MgVO3 (Pm-3m)

The starting structure is that of CaMnO3 (Pm-3m), with Ca replaced by Mg and Mn replaced by V.

Structure relaxed by PBE in the program ABINIT. Relaxed separately: the machine-learned potential CHGNet 0.3.0 and PBEsol (VASP).

Computing times, on virtual CPUs of a shared server
Method | k-points | One run
PBE (ABINIT) | 10×10×10 | 3.4 min on 2 CPUs
PBEsol (VASP) | 10×10×10 | not given
r2SCAN (VASP) | 10×10×10 | not given
CHGNet 0.3.0 | n/a | under 1 s on 1 CPU
One run is the wall time to compute the 5-atom cell from scratch, at fixed geometry with those k-points, plus any analysis of its bands, orbitals and charges, which differs between methods.

A machine-learned potential finds that this structure, once disturbed, distorts and gains at least 380 meV per atom. The density of states is a broadened average over interpolated bands, and can be 20% or more from the value at the Fermi level itself.

The crystal is cubic (Pm-3m). Its primitive cell in POSCAR format:
MgVO3
1.0
3.7459 0 0
0 3.7459 0
0 0 3.7459
O Mg V
3 1 1
Direct
0.5 0 0
0 0.5 0
0 0 0.5
0.5 0.5 0.5
0 0 0

At 0 K, CHGNet 0.3.0 finds it unstable, with imaginary vibration at the zone centre (down to 304i cm⁻¹).

Property | Method and value
Formation energy (eV/atom) | PBE gives −2.141, PBEsol gives −2.284
Volume per atom (Å³) | PBE gives 10.51, CHGNet 0.3.0 gives 10.97, PBEsol gives 10.24
Bulk modulus (GPa) | CHGNet 0.3.0 gives 183
Density of states at E_F (states/eV per atom) | PBE gives 0.32, PBEsol gives 0.31

It has no band gap in PBE, and the states at the Fermi level are mainly V d.